Relaxed structures: MgSn5O6

Hydrostatic pressure was applied to MgSn5O6. The atoms and the lattice relaxed at each pressure.

MgSn5O6 (Pm), unstable to distortion according to a learned potential, relaxed in r2SCAN+D3(BJ) (VASP):
{"group": "Pm", "cell": {"a": 5.769, "b": 3.177, "c": 12.085, "beta": 101.56}, "sites": [["Mg", "1a", 0.4463, 0, 0.4299], ["O", "1a", 0.1293, 0, 0.463], ["O", "1a", 0.9172, 0, 0.705], ["O", "1a", 0.9921, 0, 0.1118], ["O", "1b", 0.0612, 0.5, 0.9146], ["O", "1b", 0.3262, 0.5, 0.2936], ["O", "1b", 0.6489, 0.5, 0.4972], ["Sn", "1a", 0.2153, 0, 0.8364], ["Sn", "1a", 0.3572, 0, 0.1738], ["Sn", "1b", 0.6721, 0.5, 0.6735], ["Sn", "1b", 0.8065, 0.5, 0.0175], ["Sn", "1b", 0.9277, 0.5, 0.3836]]}

MgSn5O6 (Pm), unstable to distortion according to a learned potential, relaxed in PBE+D3(BJ) (GPAW):
{"group": "Pm", "cell": {"a": 5.752, "b": 3.209, "c": 11.942, "beta": 101.09}, "sites": [["Mg", "1a", 0.4472, 0, 0.4294], ["O", "1a", 0.1263, 0, 0.4623], ["O", "1a", 0.9184, 0, 0.7085], ["O", "1a", 0.9783, 0, 0.1143], ["O", "1b", 0.0805, 0.5, 0.9215], ["O", "1b", 0.3254, 0.5, 0.2892], ["O", "1b", 0.6452, 0.5, 0.4982], ["Sn", "1a", 0.2265, 0, 0.837], ["Sn", "1a", 0.3511, 0, 0.1671], ["Sn", "1b", 0.6723, 0.5, 0.6773], ["Sn", "1b", 0.8013, 0.5, 0.0153], ["Sn", "1b", 0.9275, 0.5, 0.38]]}

MgSn5O6 (Pm), at 2.5 GPa, relaxed in r2SCAN+D3(BJ) (VASP):
{"group": "Pm", "cell": {"a": 5.642, "b": 3.159, "c": 11.59, "beta": 101.07}, "sites": [["Mg", "1a", 0.442, 0, 0.4303], ["O", "1a", 0.1187, 0, 0.4629], ["O", "1a", 0.9297, 0, 0.7063], ["O", "1a", 0.9769, 0, 0.1148], ["O", "1b", 0.0822, 0.5, 0.9216], ["O", "1b", 0.318, 0.5, 0.2907], ["O", "1b", 0.6443, 0.5, 0.4985], ["Sn", "1a", 0.2392, 0, 0.8381], ["Sn", "1a", 0.3519, 0, 0.1658], ["Sn", "1b", 0.6804, 0.5, 0.6807], ["Sn", "1b", 0.7955, 0.5, 0.0141], ["Sn", "1b", 0.9212, 0.5, 0.3763]]}

MgSn5O6 (Pm), at 2.5 GPa, relaxed in PBE+D3(BJ) (GPAW):
{"group": "Pm", "cell": {"a": 5.622, "b": 3.192, "c": 11.419, "beta": 100.52}, "sites": [["Mg", "1a", 0.4367, 0, 0.4315], ["O", "1a", 0.1071, 0, 0.4609], ["O", "1a", 0.9373, 0, 0.7083], ["O", "1a", 0.968, 0, 0.1161], ["O", "1b", 0.1031, 0.5, 0.928], ["O", "1b", 0.3126, 0.5, 0.2873], ["O", "1b", 0.6352, 0.5, 0.5005], ["Sn", "1a", 0.2544, 0, 0.8385], ["Sn", "1a", 0.3497, 0, 0.1606], ["Sn", "1b", 0.687, 0.5, 0.686], ["Sn", "1b", 0.7941, 0.5, 0.0115], ["Sn", "1b", 0.9147, 0.5, 0.3707]]}

MgSn5O6 (Pm), at 5 GPa, relaxed in r2SCAN+D3(BJ) (VASP):
{"group": "Pm", "cell": {"a": 5.551, "b": 3.144, "c": 11.237, "beta": 100.74}, "sites": [["Mg", "1a", 0.4344, 0, 0.4318], ["O", "1a", 0.1056, 0, 0.4624], ["O", "1a", 0.9408, 0, 0.7062], ["O", "1a", 0.9707, 0, 0.1158], ["O", "1b", 0.0994, 0.5, 0.9262], ["O", "1b", 0.3089, 0.5, 0.2896], ["O", "1b", 0.637, 0.5, 0.5001], ["Sn", "1a", 0.2581, 0, 0.8383], ["Sn", "1a", 0.3522, 0, 0.1617], ["Sn", "1b", 0.6892, 0.5, 0.6865], ["Sn", "1b", 0.7914, 0.5, 0.011], ["Sn", "1b", 0.9121, 0.5, 0.3704]]}

MgSn5O6 (Pm), at 5 GPa, relaxed in PBE+D3(BJ) (GPAW):
{"group": "Pm", "cell": {"a": 5.517, "b": 3.176, "c": 11.086, "beta": 99.81}, "sites": [["Mg", "1a", 0.4232, 0, 0.4359], ["O", "1a", 0.0839, 0, 0.458], ["O", "1a", 0.9586, 0, 0.7047], ["O", "1a", 0.9657, 0, 0.1172], ["O", "1b", 0.1179, 0.5, 0.9305], ["O", "1b", 0.2993, 0.5, 0.2882], ["O", "1b", 0.6228, 0.5, 0.5035], ["Sn", "1a", 0.2766, 0, 0.8388], ["Sn", "1a", 0.354, 0, 0.1596], ["Sn", "1b", 0.7058, 0.5, 0.692], ["Sn", "1b", 0.7926, 0.5, 0.0097], ["Sn", "1b", 0.8997, 0.5, 0.362]]}

MgSn5O6 (Pm), at 7.5 GPa, relaxed in r2SCAN+D3(BJ) (VASP):
{"group": "Pm", "cell": {"a": 5.486, "b": 3.13, "c": 10.962, "beta": 100.37}, "sites": [["Mg", "1a", 0.4264, 0, 0.4335], ["O", "1a", 0.0929, 0, 0.4619], ["O", "1a", 0.9514, 0, 0.705], ["O", "1a", 0.9678, 0, 0.1166], ["O", "1b", 0.1124, 0.5, 0.9294], ["O", "1b", 0.3008, 0.5, 0.2893], ["O", "1b", 0.6296, 0.5, 0.5017], ["Sn", "1a", 0.2727, 0, 0.8379], ["Sn", "1a", 0.3542, 0, 0.1592], ["Sn", "1b", 0.6986, 0.5, 0.6913], ["Sn", "1b", 0.7898, 0.5, 0.0089], ["Sn", "1b", 0.9034, 0.5, 0.3655]]}

MgSn5O6 (Pm), at 7.5 GPa, relaxed in PBE+D3(BJ) (GPAW):
{"group": "Pm", "cell": {"a": 5.42, "b": 3.162, "c": 10.849, "beta": 98.72}, "sites": [["Mg", "1a", 0.407, 0, 0.4419], ["O", "1a", 0.0571, 0, 0.4538], ["O", "1a", 0.9657, 0, 0.1184], ["O", "1a", 0.9837, 0, 0.6999], ["O", "1b", 0.1303, 0.5, 0.9312], ["O", "1b", 0.2868, 0.5, 0.2904], ["O", "1b", 0.6079, 0.5, 0.5071], ["Sn", "1a", 0.2976, 0, 0.8388], ["Sn", "1a", 0.3594, 0, 0.1607], ["Sn", "1b", 0.7277, 0.5, 0.6957], ["Sn", "1b", 0.7933, 0.5, 0.0088], ["Sn", "1b", 0.8833, 0.5, 0.3534]]}
